Relaxed structures: TaNbO4

Biaxial strain was applied to TaNbO4 in the (010) plane. Positive strain is tensile. Indices refer to the conventional cell of the ordered crystal (P21/c). On the tetragonal axes of the simpler crystal in which Nb and Ta aren't told apart, (010) is of the type {100}. The atoms and the rest of the lattice relaxed, so that the only stress is the imposed one.

TaNbO4 (P21/c), unstable to distortion according to a learned potential, relaxed in PBE (VASP):
{"group": "P2_1/c", "cell": {"a": 5.764, "b": 4.969, "c": 5.762, "beta": 119.29}, "sites": [["Nb", "2d", 0.5, 0, 0.5], ["O", "4e", 0.1408, 0.7137, 0.8512], ["O", "4e", 0.3518, 0.2105, 0.1401], ["Ta", "2a", 0, 0, 0]]}

TaNbO4 (P21/c), -0.5% biaxial strain in the (010) plane, relaxed in r2SCAN (VASP):
{"group": "P2_1/c", "cell": {"a": 5.701, "b": 4.983, "c": 5.699, "beta": 119.59}, "sites": [["Nb", "2d", 0.5, 0, 0.5], ["O", "4e", 0.1374, 0.7135, 0.8535], ["O", "4e", 0.3545, 0.2098, 0.1361], ["Ta", "2a", 0, 0, 0]]}

TaNbO4 (P21/c), -0.5% biaxial strain in the (010) plane, relaxed in PBE (VASP):
{"group": "P2_1/c", "cell": {"a": 5.735, "b": 5.0, "c": 5.733, "beta": 119.28}, "sites": [["Nb", "2d", 0.5, 0, 0.5], ["O", "4e", 0.1395, 0.7118, 0.8529], ["O", "4e", 0.3536, 0.2086, 0.1387], ["Ta", "2a", 0, 0, 0]]}

TaNbO4 (P21/c), -1% biaxial strain in the (010) plane, relaxed in r2SCAN (VASP):
{"group": "P2_1/c", "cell": {"a": 5.672, "b": 5.012, "c": 5.67, "beta": 119.59}, "sites": [["Nb", "2d", 0.5, 0, 0.5], ["O", "4e", 0.136, 0.7111, 0.8554], ["O", "4e", 0.3564, 0.2075, 0.1347], ["Ta", "2a", 0, 0, 0]]}

TaNbO4 (P21/c), -1% biaxial strain in the (010) plane, relaxed in PBE (VASP):
{"group": "P2_1/c", "cell": {"a": 5.706, "b": 5.03, "c": 5.704, "beta": 119.28}, "sites": [["Nb", "2d", 0.5, 0, 0.5], ["O", "4e", 0.1383, 0.7103, 0.8544], ["O", "4e", 0.3552, 0.207, 0.1374], ["Ta", "2a", 0, 0, 0]]}

TaNbO4 (P21/c), -1.5% biaxial strain in the (010) plane, relaxed in r2SCAN (VASP):
{"group": "P2_1/c", "cell": {"a": 5.644, "b": 5.039, "c": 5.642, "beta": 119.59}, "sites": [["Nb", "2d", 0.5, 0, 0.5], ["O", "4e", 0.1348, 0.7094, 0.8569], ["O", "4e", 0.3581, 0.2055, 0.1335], ["Ta", "2a", 0, 0, 0]]}

TaNbO4 (P21/c), -1.5% biaxial strain in the (010) plane, relaxed in PBE (VASP):
{"group": "P2_1/c", "cell": {"a": 5.677, "b": 5.059, "c": 5.675, "beta": 119.28}, "sites": [["Nb", "2d", 0.5, 0, 0.5], ["O", "4e", 0.1371, 0.7087, 0.8559], ["O", "4e", 0.3568, 0.2054, 0.1361], ["Ta", "2a", 0, 0, 0]]}

TaNbO4 (P21/c), -1.5% biaxial strain in the (010) plane, other dimensions held, relaxed in r2SCAN (VASP):
{"group": "P2_1/c", "cell": {"a": 5.644, "b": 4.952, "c": 5.642, "beta": 119.59}, "sites": [["Nb", "2d", 0.5, 0, 0.5], ["O", "4e", 0.1343, 0.7074, 0.8576], ["O", "4e", 0.3586, 0.2041, 0.1331], ["Ta", "2a", 0, 0, 0]]}

TaNbO4 (P21/c), -1.5% biaxial strain in the (010) plane, other dimensions held, relaxed in PBE (VASP):
{"group": "P2_1/c", "cell": {"a": 5.677, "b": 4.969, "c": 5.675, "beta": 119.28}, "sites": [["Nb", "2d", 0.5, 0, 0.5], ["O", "4e", 0.138, 0.7096, 0.8551], ["O", "4e", 0.3559, 0.2067, 0.1372], ["Ta", "2a", 0, 0, 0]]}
